Relaxed structures: Cu4GaGe

The amount of Pt in Cu4GaGe was varied, by putting it in place of one Cu atom (next to 7 Cu, 4 Ga and 1 Ge) in cells of 48, 24 and 12 atoms. In each cell the atoms and the lattice relaxed.

Cu4GaGe (Imma), relaxed in PBEsol (our DFT code):
{"group": "Imma", "cell": {"a": 4.229, "b": 15.479, "c": 4.658}, "sites": [["Cu", "8h", 0, 0.0875, 0.0641], ["Cu", "8h", 0, 0.1656, 0.5802], ["Ga", "4e", 0, 0.25, 0.0635], ["Ge", "4b", 0, 0, 0.5]]}

Cu4GaGe (Imma), relaxed in BEEF-vdW (VASP):
{"group": "Imma", "cell": {"a": 4.345, "b": 15.912, "c": 4.764}, "sites": [["Cu", "8h", 0, 0.0876, 0.5613], ["Cu", "8h", 0, 0.1657, 0.0789], ["Ga", "4e", 0, 0.25, 0.5632], ["Ge", "4a", 0, 0, 0]]}

Cu4GaGe (Imma), relaxed in HSE06 (our DFT code):
{"group": "Imma", "cell": {"a": 4.262, "b": 15.766, "c": 4.738}, "sites": [["Cu", "8h", 0, 0.0875, 0.4344], ["Cu", "8h", 0, 0.1656, 0.9186], ["Ga", "4e", 0, 0.25, 0.4327], ["Ge", "4a", 0, 0, 0]]}

Pt substituting for Cu (next to 7 Cu, 4 Ga and 1 Ge) in Cu4GaGe (Imma), 3.12% Pt, relaxed in r2SCAN (our DFT code) (doubtful: the cells may differ in a second way, such as a distortion that only some of them made, so their differences needn't come from the stated change):
48
Lattice="2.1191 7.8382 2.3569 -0.0409 0.018 -9.45 -8.4078 -0.0111 4.6872" pbc="T T T"
Ga -0.032 3.911 -7.376
Cu -0.028 1.303 -7.309
Cu -2.137 2.594 -6.659
Cu -4.214 2.66 -5.121
Cu -0.021 2.65 -5.086
Cu -0.021 5.202 -5.146
Ge -4.214 0.192 -4.963
Ge -0.012 7.645 -4.961
Ge -0.014 0.185 -4.926
Ga -2.112 3.93 -4.385
Cu -2.121 6.406 -4.356
Cu -6.264 1.432 -4.326
Cu -2.123 1.437 -4.332
Cu -4.233 1.318 -2.653
Cu -0.008 1.309 -2.675
Ga -4.232 3.913 -2.688
Cu -4.228 6.526 -2.677
Cu -0.005 6.537 -2.673
Ga -0.012 3.93 -2.632
Cu -2.145 2.587 -1.976
Cu -6.335 5.237 -1.99
Cu -2.124 5.285 -1.97
Cu -6.328 2.578 -1.946
Cu -4.239 2.651 -0.397
Cu -4.223 5.194 -0.425
Cu -0.005 5.296 -0.432
Pt 0 2.658 -0.316
Ge -4.235 0.189 -0.236
Ge -0.004 0.159 -0.172
Ge -4.216 7.638 -0.249
Ge 0.001 7.689 -0.186
Ga -6.33 3.925 0.327
Ga -2.13 3.945 0.322
Cu -6.323 6.4 0.349
Cu -6.326 1.432 0.381
Cu -2.188 1.417 0.412
Cu -2.123 6.412 0.379
Ga -4.199 3.904 2.043
Cu -4.196 1.303 2.078
Cu -4.198 6.522 2.058
Cu 0.001 6.506 2.058
Cu -6.274 2.569 2.733
Cu -6.297 5.267 2.736
Cu -2.091 5.235 2.755
Cu -4.182 5.195 4.302
Ge -4.175 7.655 4.5
Ga -6.276 3.944 5.025
Cu -6.287 6.414 5.076

Pt substituting for Cu (next to 7 Cu, 4 Ga and 1 Ge) in Cu4GaGe (Imma), 3.12% Pt, relaxed in PBEsol (our DFT code):
48
Lattice="2.1297 7.762 2.3282 -0.0284 0.0151 -9.3371 -8.4636 -0.011 4.6425" pbc="T T T"
Ga -0.023 3.874 -7.283
Cu -0.019 1.307 -7.208
Cu -2.141 2.562 -6.61
Cu -4.225 2.61 -5.05
Cu -0.015 5.175 -5.072
Cu -0.014 2.607 -5.016
Ge -4.222 0.094 -4.794
Ge -0.008 0.09 -4.774
Ge -0.011 7.663 -4.807
Ga -2.12 3.892 -4.356
Cu -2.132 6.376 -4.361
Cu -6.288 1.38 -4.344
Cu -2.122 1.392 -4.334
Cu -0.006 1.325 -2.651
Cu 0.006 6.437 -2.658
Cu -4.251 1.328 -2.623
Ga -4.251 3.878 -2.649
Ga -0.007 3.895 -2.606
Cu -4.244 6.437 -2.635
Cu -6.362 2.547 -1.95
Cu -2.151 2.565 -1.974
Cu -6.366 5.189 -1.981
Cu -2.129 5.23 -1.967
Cu -4.269 2.599 -0.385
Cu -4.245 5.163 -0.402
Cu -0.001 5.262 -0.414
Pt 0.001 2.611 -0.309
Ge -4.269 0.083 -0.116
Ge 0 0.085 -0.073
Ge -4.239 7.654 -0.141
Ge 0 7.697 -0.081
Cu -6.369 1.386 0.324
Cu -2.205 1.366 0.327
Ga -6.365 3.885 0.304
Ga -2.143 3.902 0.301
Cu -6.36 6.366 0.292
Cu -2.133 6.377 0.318
Ga -4.229 3.868 2.024
Cu -4.228 6.424 2.03
Cu 0.005 6.42 2.035
Cu -4.224 1.319 2.051
Cu -6.321 2.545 2.684
Cu -6.339 5.213 2.694
Cu -2.108 5.189 2.701
Cu -4.215 5.168 4.269
Ge -4.214 7.675 4.563
Ga -6.317 3.899 4.956
Cu -6.331 6.377 4.978

Pt substituting for Cu (next to 7 Cu, 4 Ga and 1 Ge) in Cu4GaGe (Imma), 6.25% Pt, relaxed in r2SCAN (our DFT code) (doubtful: the cells may differ in a second way, such as a distortion that only some of them made, so their differences needn't come from the stated change):
24
Lattice="4.2198 0.0199 -4.7495 4.2125 -0.0201 4.7424 2.1065 -7.8817 2.4047" pbc="T T T"
Ga 4.191 -3.897 -1.995
Cu 4.208 -1.428 -1.991
Ga 6.323 -3.962 -0.269
Cu 2.103 -1.322 -0.293
Cu 6.33 -1.326 -0.303
Cu 6.317 -6.581 -0.193
Cu 4.234 -5.282 0.444
Cu 8.411 -5.292 0.445
Cu 4.227 -2.591 0.405
Cu 8.423 -2.613 0.407
Cu 6.324 -2.662 1.938
Cu 2.107 -2.579 1.945
Cu 6.322 -5.209 2.032
Pt 2.106 -5.208 2.098
Ge 6.322 -0.218 2.149
Ge 6.315 -7.698 2.175
Ge 2.11 -0.189 2.178
Ga 4.24 -3.908 2.744
Cu 4.275 -6.458 2.833
Cu 8.369 -6.47 2.825
Cu 4.229 -1.441 2.763
Cu 6.328 -6.587 4.468
Ga 6.322 -3.972 4.503
Ge 6.32 -7.732 6.956

Pt substituting for Cu (next to 7 Cu, 4 Ga and 1 Ge) in Cu4GaGe (Imma), 6.25% Pt, relaxed in PBEsol (our DFT code):
24
Lattice="4.2573 0.0153 -4.6939 4.2415 -0.0145 4.6793 2.1199 -7.7779 2.3646" pbc="T T T"
Cu 4.246 -1.369 -2.055
Ga 4.23 -3.851 -2.009
Ga 6.373 -3.911 -0.272
Cu 2.106 -1.341 -0.31
Cu 6.388 -1.348 -0.315
Cu 6.37 -6.474 -0.182
Cu 4.258 -5.214 0.391
Cu 8.486 -5.221 0.387
Cu 4.26 -2.552 0.371
Cu 8.487 -2.58 0.37
Cu 6.371 -2.588 1.927
Cu 2.125 -2.517 1.931
Cu 6.368 -5.158 1.999
Pt 2.12 -5.168 2.059
Ge 6.365 -0.086 2.247
Ge 6.364 -7.737 2.266
Ge 2.131 -0.075 2.271
Cu 4.314 -6.42 2.694
Cu 8.423 -6.426 2.68
Ga 4.266 -3.862 2.67
Cu 4.26 -1.382 2.668
Cu 6.369 -6.454 4.371
Ga 6.368 -3.901 4.426
Ge 6.36 -7.719 6.989

Pt substituting for Cu (next to 7 Cu, 4 Ga and 1 Ge) in Cu4GaGe (Imma), 12.5% Pt, relaxed in r2SCAN (our DFT code) (doubtful: the cells may differ in a second way, such as a distortion that only some of them made, so their differences needn't come from the stated change):
12
Lattice="-4.2057 0 0 0 0.0516 -4.7653 2.1028 -7.9662 -2.2967" pbc="T T T"
Cu 0 -6.511 -6.576
Cu -2.103 -1.286 -5.076
Ga -2.103 -4.001 -4.961
Cu -2.103 -6.661 -4.942
Cu 0 -2.605 -4.365
Cu 0 -5.332 -4.263
Cu -2.103 -2.587 -2.867
Pt -2.103 -5.214 -2.595
Ge -2.103 -0.211 -2.607
Ge -2.103 -7.749 -2.546
Ga 0 -3.878 -1.972
Cu 0 -1.427 -1.985

Pt substituting for Cu (next to 7 Cu, 4 Ga and 1 Ge) in Cu4GaGe (Imma), 12.5% Pt, relaxed in PBEsol (our DFT code):
12
Lattice="-4.2274 0.0001 -0.0001 -0.0001 0.0409 -4.7044 2.1137 -7.8913 -2.2845" pbc="T T T"
Cu 0 -6.486 -6.578
Cu -2.114 -1.313 -5.015
Cu -2.114 -6.586 -4.895
Ga -2.114 -3.948 -4.911
Cu 0 -5.295 -4.251
Cu 0 -2.575 -4.318
Cu -2.114 -2.55 -2.802
Pt -2.114 -5.184 -2.586
Ge -2.114 -7.749 -2.455
Ge -2.114 -0.139 -2.491
Ga 0 -3.857 -1.977
Cu 0 -1.4 -2.008

Pt substituting for Cu (next to 7 Cu, 4 Ga and 1 Ge) in Cu4GaGe (Imma), 12.5% Pt, relaxed in BEEF-vdW (VASP):
12
Lattice="-4.3469 0 0 0 0.0312 -4.7974 2.1734 -8.1017 -2.3477" pbc="T T T"
Cu -2.173 -1.358 -5.092
Cu -2.173 -6.759 -5.003
Ga -2.173 -4.054 -5.021
Cu 0 -5.439 -4.356
Cu 0 -2.669 -4.403
Cu -2.173 -2.625 -2.836
Pt -2.173 -5.318 -2.648
Ge -2.173 -7.939 -2.538
Ge -2.173 -0.146 -2.538
Cu 0 -1.449 -2.06
Cu 0 -6.703 -1.956
Ga 0 -3.98 -2.022

Pt substituting for Cu (next to 7 Cu, 4 Ga and 1 Ge) in Cu4GaGe (Imma), 12.5% Pt, relaxed in HSE06 (our DFT code):
12
Lattice="-4.2644 0 0 0 0.0392 -4.7697 2.1322 -8.0361 -2.3203" pbc="T T T"
Cu 0 -6.588 -6.638
Cu -2.132 -1.31 -5.077
Cu -2.132 -6.711 -4.977
Ga -2.132 -4.04 -4.975
Cu 0 -2.633 -4.356
Cu 0 -5.404 -4.276
Cu -2.132 -2.626 -2.834
Ge -2.132 -7.796 -2.589
Pt -2.132 -5.262 -2.609
Ge -2.132 -0.215 -2.61
Ga 0 -3.939 -1.988
Cu 0 -1.438 -1.997
